Relaxed structures: Ba2Sr4Bi3O2

Films of Ba2Sr4Bi3O2 with (101) faces were cut to different thicknesses. Each has the bulk's composition, and bare surfaces. Indices refer to the conventional cell of the ordered crystal (I4/mmm). The in-plane lattice was held at the bulk's, and all atoms relaxed.

The (101) surface of Ba2Sr4Bi3O2 (I4/mmm), 9.9 Å film, relaxed in r2SCAN:
22
Lattice="5.1141 0 0 -2.5571 14.0969 0 0 0 22.1135" pbc="T T F"
Sr 0 1.737 6.52
O 2.557 2.31 6.709
Ba 2.557 4.721 7.208
Bi 2.557 8.414 7.701
Sr 0 10.816 8.13
Bi 2.557 13.115 8.401
Sr 2.557 1.229 9.019
Bi 0 3.734 9.364
Ba 0 7.484 10.113
O 0 10.064 10.501
Sr 2.557 10.505 10.62
Sr 0 0.813 11.494
O 2.557 1.254 11.613
Ba 2.557 3.833 12
Bi 2.557 7.583 12.749
Sr 0 10.089 13.094
Bi 2.557 12.299 13.713
Sr 2.557 0.501 13.983
Bi 0 2.903 14.412
Ba 0 6.596 14.906
O 0 9.007 15.404
Sr 2.557 9.58 15.593

The (101) surface of Ba2Sr4Bi3O2 (I4/mmm), 14.9 Å film, relaxed in r2SCAN:
33
Lattice="5.1141 0 0 -2.5571 14.0969 0 0 0 27.0822" pbc="T T F"
Sr 0 1.758 6.491
O 2.557 2.334 6.673
Ba 2.557 4.729 7.21
Bi 2.557 8.408 7.698
Sr 0 10.834 8.126
Bi 2.557 13.126 8.354
Sr 2.557 1.244 8.99
Bi 0 3.738 9.356
Ba 0 7.494 10.107
O 0 10.065 10.466
Sr 2.557 10.501 10.6
Sr 0 0.818 11.446
O 2.557 1.281 11.541
Ba 2.557 3.815 12.009
Bi 2.557 7.571 12.658
Sr 0 10.024 13.119
Bi 2.557 12.244 13.541
Sr 2.557 0.367 13.964
Bi 0 2.82 14.424
Ba 0 6.576 15.074
O 0 9.109 15.542
Sr 2.557 9.573 15.637
Sr 2.557 13.987 16.482
O 2.557 0.326 16.616
Ba 2.557 2.897 16.975
Bi 2.557 6.653 17.726
Sr 0 9.146 18.092
Bi 2.557 11.361 18.729
Sr 0 13.653 18.956
Bi 0 1.983 19.384
Ba 0 5.662 19.873
O 0 8.057 20.409
Sr 2.557 8.633 20.591

The (101) surface of Ba2Sr4Bi3O2 (I4/mmm), 14.9 Å film, relaxed in PBEsol:
33
Lattice="5.0524 0 0 -2.5262 13.9323 0 0 0 27.0822" pbc="T T F"
Sr 0 1.75 6.555
O 2.526 2.317 6.749
Ba 2.526 4.684 7.282
Bi 2.526 8.301 7.79
Sr 0 10.683 8.173
Bi 2.526 12.963 8.394
Sr 2.526 1.228 9.035
Bi 0 3.686 9.407
Ba 0 7.399 10.151
O 0 9.937 10.497
Sr 2.526 10.375 10.629
Sr 0 0.812 11.465
O 2.526 1.276 11.565
Ba 2.526 3.774 12.024
Bi 2.526 7.481 12.674
Sr 0 9.899 13.121
Bi 2.526 12.101 13.541
Sr 2.526 0.371 13.961
Bi 0 2.788 14.408
Ba 0 6.495 15.058
O 0 8.993 15.517
Sr 2.526 9.458 15.617
Sr 2.526 13.827 16.453
O 2.526 0.333 16.585
Ba 2.526 2.87 16.931
Bi 2.526 6.583 17.675
Sr 0 9.042 18.048
Bi 2.526 11.239 18.688
Sr 0 13.519 18.91
Bi 0 1.968 19.293
Ba 0 5.586 19.8
O 0 7.953 20.334
Sr 2.526 8.52 20.527
